Relaxed structures: MgTi4InC2

One point defect at a time was put into MgTi4InC2: In-on-Mg antisite; Ti-on-In antisite. The perfect cell has 32 atoms. Its lattice was held, and the atoms relaxed.

A neutral In-on-Mg antisite in MgTi4InC2 (P-6m2), 32-atom cell, relaxed in r2SCAN (VASP):
{"group": "P-6m2", "cell": {"a": 6.226, "c": 14.551}, "sites": [["C", "2i", "2/3", "1/3", 0.2544], ["C", "6n", 0.1669, 0.3338, 0.2541], ["In", "1b", 0, 0, 0.5], ["In", "1c", "1/3", "2/3", 0], ["In", "3k", 0.0001, 0.5, 0.5], ["Mg", "3j", 0.3327, 0.1664, 0], ["Ti", "2g", 0, 0, 0.1779], ["Ti", "2h", "1/3", "2/3", 0.331], ["Ti", "6n", 0.3341, 0.167, 0.3313], ["Ti", "6n", 0.5005, 0.0009, 0.1765]]}

A neutral In-on-Mg antisite in MgTi4InC2 (P-6m2), 32-atom cell, relaxed in PBEsol (Quantum ESPRESSO):
{"group": "P-6m2", "cell": {"a": 6.18, "c": 14.446}, "sites": [["C", "2i", "2/3", "1/3", 0.2543], ["C", "6n", 0.1669, 0.3337, 0.2543], ["In", "1b", 0, 0, 0.5], ["In", "1c", "1/3", "2/3", 0], ["In", "3k", 0, 0.5, 0.5], ["Mg", "3j", 0.3328, 0.1664, 0], ["Ti", "2g", 0, 0, 0.1784], ["Ti", "2h", "1/3", "2/3", 0.3312], ["Ti", "6n", 0.3341, 0.1671, 0.3314], ["Ti", "6n", 0.5001, 0.0002, 0.1769]]}

A neutral Ti-on-In antisite in MgTi4InC2 (P-6m2), 32-atom cell, relaxed in r2SCAN (VASP):
{"group": "P-6m2", "cell": {"a": 6.226, "c": 14.551}, "sites": [["C", "2i", "2/3", "1/3", 0.2561], ["C", "6n", 0.1666, 0.3332, 0.2542], ["In", "3k", 0.5022, 0.0045, 0.5], ["Mg", "1c", "1/3", "2/3", 0], ["Mg", "3j", 0.3345, 0.1673, 0], ["Ti", "1b", 0, 0, 0.5], ["Ti", "2g", 0, 0, 0.1769], ["Ti", "2h", "1/3", "2/3", 0.334], ["Ti", "6n", 0.3287, 0.1644, 0.3328], ["Ti", "6n", 0.5004, 0.0008, 0.1786]]}

A neutral Ti-on-In antisite in MgTi4InC2 (P-6m2), 32-atom cell, relaxed in PBEsol (Quantum ESPRESSO):
{"group": "P-6m2", "cell": {"a": 6.18, "c": 14.446}, "sites": [["C", "2i", "2/3", "1/3", 0.2568], ["C", "6n", 0.1666, 0.3332, 0.2549], ["In", "3k", 0.5019, 0.0039, 0.5], ["Mg", "1c", "1/3", "2/3", 0], ["Mg", "3j", 0.3344, 0.1672, 0], ["Ti", "1b", 0, 0, 0.5], ["Ti", "2g", 0, 0, 0.1779], ["Ti", "2h", "1/3", "2/3", 0.3343], ["Ti", "6n", 0.3295, 0.1648, 0.3332], ["Ti", "6n", 0.5004, 0.0008, 0.1794]]}
